Crystal record: W2VO6 (P42/mnm)

This crystal was derived from Ta2VO6 (P42/mnm) by replacing Ta by W.

Method
We optimised the atoms and lattice with plane-wave r2SCAN in our DFT code, keeping the symmetry. We then ran PBEsol+SOC (VASP) on the result. For comparison we relaxed it with the hybrid HSE06 (our DFT code) and PBEsol (our DFT code).

Computing times, on virtual CPUs of a shared AMD EPYC server
Method | k-points | One run
r2SCAN (our DFT code) | 7×7×4 | 1.7 min on 1 CPU
PBEsol (our DFT code) | 7×7×4 | 79 s on 1 CPU
PBEsol+SOC (VASP) | 7×7×4 | not given
r2SCAN (our DFT code, second run) | 7×7×4 | 80 s on 1 CPU
MVS (VASP) | 7×7×4 | not given
HSE06 (our DFT code) | 7×7×4 | 44 s on 16 CPUs
HISS (our DFT code) | 7×7×4 | 53 s on 12 CPUs
PBEsol+DMFT (w2dynamics) | 8×8×4 | not given
One run is the wall time to compute the 18-atom cell from scratch, at fixed geometry with those k-points, plus any analysis of its bands, orbitals and charges, which differs between methods. DMFT's k-points and times are for primitive cells, which can have fewer atoms, and one run covers its bands and all the iterations of its loop.

A machine-learned potential finds that this structure, once disturbed, distorts and gains at least 10 meV per atom. r2SCAN tends to overstate a metal's moments. HSE06 tends to make a metal's bands too wide and its moments too large, so a GGA is often nearer to measurement. The density of states is a broadened average over interpolated bands, and can be 20% or more from the value at the Fermi level itself. Bulk W2VO6 was computed with parallel spins. At its relaxed geometry under PBEsol, one antiparallel start ends within 15 meV per magnetic atom, so the true order is left open. That test may not hold for r2SCAN, which finds much larger moments.

Structure
The crystal is tetragonal, P42/mnm (No. 136), with a = 4.764 Å, c = 8.554 Å. Its sites are O 4f (0.280, 0.280, 0), 8j (0.288, 0.288, 0.328); V 2a (0, 0, 0); W 4e (0, 0, 0.349).

Stability
At 0 K, PBEsol finds no imaginary vibration at the zone centre.

Properties
Property | r2SCAN | HSE06 | PBEsol | PBEsol+SOC
Formation energy (eV/atom) | −2.307 | −2.179 | n/a | n/a
Spin moment per atom (μB) | 0.31 | 0.33 | 0.18 | 0.22
Volume per atom (Å³) | 10.78 | 10.72 | n/a | n/a
Bulk modulus (GPa) | 267 | 283 | n/a | n/a
Density of states within 0.4 eV of E_F (states/eV per atom) | 0.30 | 0.08 | 0.44 | 0.46
Shear modulus (GPa) | 128 | 135 | n/a | n/a

It has no band gap in r2SCAN, and the states at the Fermi level are mainly W d and V d. It has none in HSE06 either. The machine-learned potential PET-OMat-S has no result, as it relaxes the crystal to another structure. Dynamical mean-field theory (PBEsol+DMFT in w2dynamics; U = 5.8 eV and J = 0.64 eV on V d; a static U of 8 eV on O p) describes the paramagnet at 600 K. Such results depend on U and J, and a gap is typically 0.6 eV off. The paramagnet is an insulator, whose states are 38% V d just below the gap and 13% just above. It has a gap of about 0.7 eV and unscreened d moments of up to 2.8 μB.